Tl2WBr6 (I4/m)

The starting structure is a calculated one, made by putting other elements into a structure from the Materials Project or the Crystallography Open Database and relaxing it with the learned potential PET-OMat.

Method
We optimised the atoms and lattice with plane-wave r2SCAN in VASP, keeping the symmetry. For comparison we relaxed it with PBEsol (GPAW) and the machine-learned potential PET-OMAD-S.

Computing times, on virtual CPUs of a shared Intel Xeon server
Method | k-points | One run
r2SCAN (VASP) | 6×6×6 | not given
PBEsol (GPAW) | 6×6×6 | 1.8 min on 6 CPUs
PET-OMAD-S | n/a | under 1 s on 1 CPU
One run is the wall time to compute the 9-atom cell from scratch, at fixed geometry with those k-points, plus any analysis of its bands, orbitals and charges, which differs between methods.

The formation energy's elemental references include the Br2 molecule. The density of states is a broadened average over interpolated bands, and can be 20% or more from the value at the Fermi level itself. The k-mesh alone can make changes of about 3% in the density of states, so its trend here is hardly resolved.

Structure
The crystal is tetragonal (I4/m). Its primitive cell in extended XYZ format, in Å:
9
Lattice="-3.5955 3.5955 5.3752 3.5955 -3.5955 5.3752 3.5955 3.5955 -5.3752" pbc="T T T"
Br 0 0 2.532
Br 0 0 8.218
Br 1.473 2.039 0
Br 2.122 1.557 5.375
Br 5.152 1.473 0
Br -1.557 2.122 5.375
W 0 0 0
Tl 0 3.595 2.688
Tl 3.595 0 2.688

Properties
Formation energy (eV/atom): r2SCAN gives −0.832, PBEsol gives −0.720, PET-OMAD-S gives −0.698
Volume per atom (Å³): r2SCAN gives 30.88, PBEsol gives 29.07, PET-OMAD-S gives 29.12
Bulk modulus (GPa): PET-OMAD-S gives 18
Density of states at E_F (states/eV per atom): r2SCAN gives 1.19, PBEsol gives 1.07
Shear modulus (GPa): PET-OMAD-S gives 5
Debye temperature from elasticity (K): PET-OMAD-S gives 97

It has no band gap in r2SCAN, and the states at the Fermi level are mainly W d.

Stability
At 0 K, PBEsol in the program VASP finds no imaginary vibration at the zone centre.